Relaxed structures: Al2Cu

One point defect at a time was put into Al2Cu: Al vacancy; Cu vacancy; Al-on-Cu antisite. The perfect cell has 24 atoms. Its lattice was held, and the atoms relaxed.

A neutral Al vacancy in Al2Cu (I4/mcm), 24-atom cell, relaxed in r2SCAN (VASP):
{"group": "Imm2", "cell": {"a": 8.5, "b": 9.55, "c": 8.5}, "sites": [["Al", "2a", 0, 0, 0.3311], ["Al", "2a", 0, 0, 0.6501], ["Al", "2b", 0, 0.5, 0.6518], ["Al", "4c", 0.1586, 0, 0.9995], ["Al", "4c", 0.1615, 0.5, 0.004], ["Al", "4d", 0, 0.25, 0.846], ["Al", "4d", 0, 0.2598, 0.1699], ["Al", "8e", 0.1576, 0.2527, 0.4974], ["Cu", "8e", 0.2439, 0.1248, 0.7494], ["Cu", "8e", 0.2482, 0.3748, 0.75]]}

A neutral Cu vacancy in Al2Cu (I4/mcm), 24-atom cell, relaxed in r2SCAN (VASP):
{"group": "I422", "cell": {"a": 8.5, "c": 9.55}, "sites": [["Al", "16k", 0.0882, 0.2483, 0.8724], ["Al", "16k", 0.0913, 0.2458, 0.3772], ["Cu", "2a", 0, 0, 0], ["Cu", "4c", 0, 0.5, 0], ["Cu", "4d", 0, 0.5, 0.25], ["Cu", "4e", 0, 0, 0.2595]]}

A neutral Al-on-Cu antisite in Al2Cu (I4/mcm), 24-atom cell, relaxed in r2SCAN (VASP):
{"group": "I422", "cell": {"a": 8.5, "c": 9.55}, "sites": [["Al", "2b", 0, 0, 0.5], ["Al", "16k", 0.0889, 0.2491, 0.8742], ["Al", "16k", 0.0967, 0.2584, 0.3722], ["Cu", "2a", 0, 0, 0], ["Cu", "4c", 0, 0.5, 0], ["Cu", "4d", 0, 0.5, 0.25], ["Cu", "4e", 0, 0, 0.2535]]}

A neutral Al-on-Cu antisite in Al2Cu (I4/mcm), 24-atom cell, relaxed in PBEsol (GPAW):
{"group": "I422", "cell": {"a": 8.529, "c": 9.599}, "sites": [["Al", "2b", 0, 0, 0.5], ["Al", "16k", 0.0896, 0.2493, 0.8745], ["Al", "16k", 0.0965, 0.2585, 0.3719], ["Cu", "2a", 0, 0, 0], ["Cu", "4c", 0, 0.5, 0], ["Cu", "4d", 0, 0.5, 0.25], ["Cu", "4e", 0, 0, 0.2528]]}
